Relaxed structures: HfSTe

Biaxial strain was applied to a sheet of HfSTe in its plane. Positive strain is tensile. Only the atoms relaxed in the strained cells.

A sheet of HfSTe, +3.6% biaxial strain in its plane, relaxed in PBEsol (VASP):
3
Lattice="3.8658 0 0 -1.9329 3.3479 0 0 0 16.235" pbc="T T F"
Te 0 0 6.579
Hf 1.933 1.116 8.423
S 0 2.232 9.645
